LiZnIn2 (R-3m)

This crystal was modelled from AgZnIn2 (R-3m) by replacing Ag by Li.

Method
r2SCAN: meta-GGA DFT (our DFT code), gave the structure
HSE06: hybrid DFT (our DFT code), relaxed for itself
PBEsol: plane-wave DFT (our DFT code), relaxed for itself
PET-MAD-S 1.6: machine-learned potential, relaxed for itself

Computing times, on virtual CPUs of a shared AMD EPYC server
Method | k-points | One run
r2SCAN (our DFT code) | 13×13×13 | 65 s on 1 CPU
r2SCAN (VASP) | 13×13×13 | not given
PBEsol (our DFT code) | 13×13×13 | 41 s on 1 CPU
r2SCAN+D4 (our DFT code) | 13×13×13 | 34 s on 1 CPU
v2-sregTM (VASP) | 13×13×13 | not given
HSE06 (our DFT code) | 11×11×11 | 30 s on 8 CPUs
PET-MAD-S 1.6 | n/a | under 1 s on 1 CPU
One run is the wall time to compute the 4-atom cell from scratch, at fixed geometry with those k-points, plus any analysis of its bands, orbitals and charges, which differs between methods.

The Fermi velocity is from interpolated bands, which at times puts it 10 to 20% too low. HSE06 tends to make a metal's bands too wide and its moments too large, so a GGA is often nearer to measurement. The density of states is a broadened average over interpolated bands, and can be 20% or more from the value at the Fermi level itself. A review of the runs doubts the density of states and mean Fermi velocity from HSE06 (our DFT code), as the k-mesh, or the interpolation on it, may be too coarse.

Structure
The crystal is trigonal (R-3m). Its primitive cell in extended XYZ format, in Å:
4
Lattice="-3.2387 0 0 -1.6194 2.8048 0 0 -1.8699 -9.1488" pbc="T T T"
Zn -1.619 -0.935 -4.574
Li 0 0 0
In -1.619 0.935 -2.328
In -3.239 0 -6.821

Stability
At 0 K, PBEsol finds no imaginary vibration at the zone centre.

Properties
Property | r2SCAN | HSE06 | PBEsol | PET-MAD-S 1.6
Formation energy (eV/atom) | −0.067 | −0.078 | −0.056 | −0.084
Volume per atom (Å³) | 20.78 | 21.18 | 20.26 | 20.50
Bulk modulus (GPa) | n/a | 38 | 42 | 41
Density of states at E_F (states/eV per atom) | 0.36 | 0.28 | 0.37 | n/a
Shear modulus (GPa) | n/a | n/a | 12 | 10
Debye temperature from elasticity (K) | n/a | n/a | 172 | 160
Highest phonon at Γ (cm⁻¹) | n/a | 319 | 331 | 339
Mean Fermi velocity (10⁵ m/s) | 9.2 | 9.9 | 8.9 | n/a

It has no band gap in r2SCAN. It has none in HSE06 either.